Cs2Fe4Sb3P (Amm2)

Cs2Fe4Sb3P was derived from CsFe2As2 (I4/mmm) by replacing As by P, then replacing 75% of the P by Sb in an ordered pattern.

How was it computed?
We optimised the atoms and lattice with plane-wave PBEsol in our DFT code, keeping the symmetry. We then ran the hybrid HSE06 (our DFT code) on the result.

Computing times, on virtual CPUs of a shared AMD EPYC server
Method | k-points | One run
PBEsol (our DFT code) | 6×6×6 | 3.1 min on 1 CPU
TM (VASP) | 6×6×6 | not given
HISS (our DFT code) | 6×6×6 | 4 min on 16 CPUs
HSE06 (our DFT code) | 6×6×6 | 3.3 min on 16 CPUs
PBEsol+DMFT (w2dynamics) | 6×8×8 | not given
One run is the wall time to compute the 10-atom cell from scratch, at fixed geometry with those k-points, plus any analysis of its bands, orbitals and charges, which differs between methods. DMFT's k-points and times are for primitive cells, which can have fewer atoms, and one run covers its bands and all the iterations of its loop.

The formation energy's elemental references include orthorhombic P. HSE06 tends to make a metal's bands too wide and its moments too large, so a GGA is often nearer to measurement. The spins were started parallel, and another order may lie lower.

Where are the atoms?
The crystal is orthorhombic (Amm2). Its primitive cell in JSON:
{"lattice_angstrom": [[-3.7984, 3.7984, 0.0], [-3.8003, -3.8003, 0.0], [1.9001, 1.9001, 8.1043]], "species": ["Fe", "Fe", "Fe", "Fe", "Sb", "Sb", "Sb", "P", "Cs", "Cs"], "fractional": [[0.7659, 0.5097, 0.4877], [0.2341, 0.978, 0.4877], [0.7659, 0.978, 0.4877], [0.2341, 0.5097, 0.4877], [0.0, 0.3447, 0.6893], [0.5, 0.8446, 0.6893], [0.5, 0.1541, 0.3083], [0.0, 0.6655, 0.331], [0.0, 0.0076, 0.0152], [0.5, 0.508, 0.0161]]}

What does the calculation predict?
Property | Method and value
Formation energy (eV/atom) | PBEsol gives −0.142
Spin moment per atom (μB) | PBEsol gives 0.32, HSE06 gives 1.00
Volume per atom (Å³) | PBEsol gives 23.40

It has no band gap in PBEsol, and the states at the Fermi level are mainly Fe d. It has none in HISS or HSE06 either. The machine-learned potential PET-OMat-S disagrees on the volume per atom, giving 25.04 Å³. r2SCAN in the program VASP has no result, as it relaxes the crystal to another structure. Dynamical mean-field theory (PBEsol+DMFT in w2dynamics; U = 6.6 eV and J = 0.82 eV on Fe d; a static U of 2 eV on P p and 2 eV on Sb p) describes the paramagnet at 600 K. Such results depend on U and J, and some true Mott insulators stay metals. The paramagnet is a Fermi liquid. It has a mass enhancement of 2.3 and unscreened d moments of up to 0.9 μB.

What is known of its stability?
At 0 K, the machine-learned potential PET-OMat-S finds no imaginary vibration in a supercell of 40 atoms.